Computed properties of SrCoZnGa2 (P4/mmm)

The starting structure is a calculated one from the Alexandria database (agm001619203).

How was it computed?
Structure relaxed by r2SCAN in the program VASP. Relaxed separately: PBEsol (VASP) and the machine-learned potential MACE-MPA-0.

Computing times, on virtual CPUs of a shared Intel Xeon server
Method | k-points | One run
r2SCAN (VASP) | 8×8×8 | not given
PBEsol (VASP) | 8×8×8 | not given
revTPSS (VASP) | 8×8×8 | not given
TM (VASP) | 8×8×8 | not given
HSE06 (VASP) | 8×8×8 | not given
HSE03 (VASP) | 8×8×8 | not given
MACE-MPA-0 | n/a | under 1 s on 1 CPU
PBEsol+DMFT (w2dynamics) | 10×10×10 | 5.1 min on 8 CPUs
One run is the wall time to compute the 5-atom cell from scratch, at fixed geometry with those k-points, plus any analysis of its bands, orbitals and charges, which differs between methods. HSE06 (VASP) takes its exact exchange from every second k-point along each axis. HSE03 (VASP) takes its exact exchange from every second k-point along each axis. DMFT's k-points and times are for primitive cells, which can have fewer atoms, and one run covers its bands and all the iterations of its loop.

A machine-learned potential finds that this structure, once disturbed, distorts and gains at least 16 meV per atom. The properties listed below are for a state with no moment on Co. Optical values are for the mean permittivity over polarisations, from direct transitions, broadened by 0.1 eV or more, and lack excitons, local fields and phonons. They have a k-mesh of their own (14×14×14), which can leave them a few per cent off. Free electrons have Gaussian fillings of 0.2 eV here, and an assumed damping of 0.1 eV. In tests on known metals, the reflectance of orange or red light was typically 5 points off, but up to 30 in coloured ones such as copper and gold. In tests on known crystals, the index and extinction at 193 nm were typically 0.1 off, and at times 0.6.

Where are the atoms?
The crystal is tetragonal (P4/mmm). Its primitive cell in JSON:
{"lattice_angstrom": [[4.5671, 0.0, 0.0], [0.0, 4.5671, 0.0], [0.0, 0.0, 4.6969]], "species": ["Co", "Zn", "Ga", "Ga", "Sr"], "fractional": [[0.5, 0.5, 0.5], [0.5, 0.5, 0.0], [0.0, 0.5, 0.5], [0.5, 0.0, 0.5], [0.0, 0.0, 0.0]]}

What does the calculation predict?
Property | Method and value
Formation energy (eV/atom) | r2SCAN gives −0.284, PBEsol gives −0.315, MACE-MPA-0 gives −0.330
Volume per atom (Å³) | r2SCAN gives 19.59, PBEsol gives 19.24, MACE-MPA-0 gives 20.14
Reflectance at 589 nm (%) | r2SCAN gives 51.8, PBEsol gives 52.6
Refractive index at 589 nm | r2SCAN gives 4.52, PBEsol gives 4.13
Extinction coefficient at 193 nm | r2SCAN gives 1.94, PBEsol gives 1.98
Bulk modulus (GPa) | MACE-MPA-0 gives 68

It has no band gap in r2SCAN, and the states at the Fermi level are mainly Co d. It has none in HSE06 or HSE03 either. Dynamical mean-field theory (PBEsol+DMFT in w2dynamics; U = 7.3 eV and J = 0.88 eV on Co d) describes the paramagnet at 600 K. Such results depend on U and J. The paramagnet is a Fermi liquid. It has a mass enhancement of 1.2 and no large unscreened d moment.

What is known of its stability?
At 0 K, MACE-MPA-0 finds it unstable, with imaginary vibration in a supercell of 40 atoms (down to 32i cm⁻¹).